Relaxed structures: Mg2ZnO3

A uniaxial stress strained Mg2ZnO3 along [0001]. Positive strain is tensile. Indices refer to the conventional cell of the ordered crystal (P-3m1). On the cubic axes of the simpler crystal in which Mg and Zn aren't told apart, [0001] is of the type <111>. The atoms and the rest of the lattice relaxed, so that the only stress is the imposed one.

Mg2ZnO3 (P-3m1), +3% uniaxial strain along [0001], relaxed in PBE (VASP):
{"group": "P-3m1", "cell": {"a": 3.012, "c": 7.617}, "sites": [["Mg", "2d", "1/3", "2/3", 0.3348], ["O", "1b", 0, 0, 0.5], ["O", "2d", "1/3", "2/3", 0.8264], ["Zn", "1a", 0, 0, 0]]}

Mg2ZnO3 (P-3m1), +3% uniaxial strain along [0001], other dimensions held, relaxed in PBE (VASP):
{"group": "P-3m1", "cell": {"a": 3.028, "c": 7.617}, "sites": [["Mg", "2d", "1/3", "2/3", 0.3347], ["O", "1b", 0, 0, 0.5], ["O", "2d", "1/3", "2/3", 0.8266], ["Zn", "1a", 0, 0, 0]]}
